Relaxed structures: RuGa

In RuGa, a fraction x of the Ru atoms was replaced by Ni. Every composition used one cell of 6 atoms with 3 of these sites, and the atoms and the lattice relaxed.

RuGa (R-3m), relaxed in PBEsol (VASP):
{"group": "R-3m", "cell": {"a": 4.23, "c": 5.177}, "sites": [["Ga", "3a", 0, 0, 0], ["Ru", "3b", 0, 0, 0.5]]}

NiGa (R-3m), relaxed in PBEsol (VASP):
{"group": "R-3m", "cell": {"a": 4.061, "c": 4.983}, "sites": [["Ga", "3a", 0, 0, 0], ["Ni", "3b", 0, 0, 0.5]]}
